Relaxed structures: WSe2

Shear strain was applied to WSe2 between [1-100] and [0001]. The strain is the decrease of the right angle between them, in hundredths of a radian. Only the atoms relaxed in the strained cells.

WSe2 (P63/mmc), +1.5% shear strain between [1-100] and [0001], relaxed in PBE+D3(BJ) (VASP):
{"group": "C2/m", "cell": {"a": 5.682, "b": 3.281, "c": 12.791, "beta": 90.86}, "sites": [["Se", "4i", 0.1631, 0.5, 0.1181], ["Se", "4i", 0.1714, 0.5, 0.3818], ["W", "4i", 0.1661, 0.5, 0.75]]}

WSe2 (P63/mmc), +3% shear strain between [1-100] and [0001], relaxed in PBE+D3(BJ) (VASP):
{"group": "C2/m", "cell": {"a": 5.683, "b": 3.281, "c": 12.792, "beta": 91.72}, "sites": [["Se", "4i", 0.1612, 0.5, 0.118], ["Se", "4i", 0.1779, 0.5, 0.3817], ["W", "4i", 0.1638, 0.5, 0.7501]]}

WSe2 (P63/mmc), +4.5% shear strain between [1-100] and [0001], relaxed in PBE+D3(BJ) (VASP):
{"group": "C2/m", "cell": {"a": 5.684, "b": 3.281, "c": 12.794, "beta": 92.58}, "sites": [["Se", "4i", 0.161, 0.5, 0.1177], ["Se", "4i", 0.1861, 0.5, 0.3814], ["W", "4i", 0.1599, 0.5, 0.7505]]}
